Crystal record: HfPtNiZn (F-43m)

The starting structure is a calculated one from the Open Quantum Materials Database.

Method
The geometry is from r2SCAN (our DFT code, 500 eV cutoff) under symmetry constraints. Values from the hybrid HSE06 (our DFT code), PBEsol (our DFT code) and the machine-learned potential PET-OMat-S follow a separate relaxation.

Computing times, on virtual CPUs of a shared AMD EPYC server
Method | k-points | One run
r2SCAN (our DFT code) | 11×11×11 | 37 s on 1 CPU
r2SCAN (VASP) | 11×11×11 | not given
PBEsol (our DFT code) | 11×11×11 | 26 s on 1 CPU
r2SCAN (our DFT code, second run) | 11×11×11 | 23 s on 1 CPU
HSE06 (our DFT code) | 9×9×9 | 37 s on 6 CPUs
PET-OMat-S | n/a | under 1 s on 1 CPU
PBEsol+DMFT (w2dynamics) | 16×16×16 | not given
One run is the wall time to compute the 4-atom cell from scratch, at fixed geometry with those k-points, plus any analysis of its bands, orbitals and charges, which differs between methods. DMFT's k-points and times are for primitive cells, which can have fewer atoms, and one run covers its bands and all the iterations of its loop.

The properties listed below are for a state with no moment on Ni. The Fermi velocity is from interpolated bands, which at times puts it 10 to 20% too low. HSE06 tends to make a metal's bands too wide and its moments too large, so a GGA is often nearer to measurement. The density of states is a broadened average over interpolated bands, and can be 20% or more from the value at the Fermi level itself.

Structure
The crystal is cubic (F-43m). Its primitive cell in JSON:
{"lattice_angstrom": [[0.0, 3.1109, 3.1109], [3.1109, 0.0, 3.1109], [3.1109, 3.1109, 0.0]], "species": ["Ni", "Zn", "Hf", "Pt"], "fractional": [[0.75, 0.75, 0.75], [0.5, 0.5, 0.5], [0.0, 0.0, 0.0], [0.25, 0.25, 0.25]]}

Properties
Property | Method and value
Formation energy (eV/atom) | r2SCAN gives −0.677, HSE06 gives −0.717, PBEsol gives −0.646, PET-OMat-S gives −0.661
Volume per atom (Å³) | r2SCAN gives 15.05, HSE06 gives 15.21, PBEsol gives 14.84, PET-OMat-S gives 15.38
Bulk modulus (GPa) | PBEsol gives 184
Density of states at E_F (states/eV per atom) | r2SCAN gives 0.53, HSE06 gives 0.44, PBEsol gives 0.56
Highest phonon at Γ (cm⁻¹) | HSE06 gives 165, PBEsol gives 169, PET-OMat-S gives 159
Mean Fermi velocity (10⁵ m/s) | r2SCAN gives 5.6, HSE06 gives 6.7, PBEsol gives 5.3

It has no band gap in r2SCAN. It has none in HSE06 either. Dynamical mean-field theory (PBEsol+DMFT in w2dynamics; U = 8.5 eV and J = 0.93 eV on Ni d) describes the paramagnet at 600 K. Such results depend on U and J. The paramagnet is a Fermi liquid. It has a mass enhancement of 1.2 and no large unscreened d moment.

Stability
At 0 K, PBEsol finds no imaginary vibration at the zone centre, though PET-OMat-S finds almost no stiffness against one strain.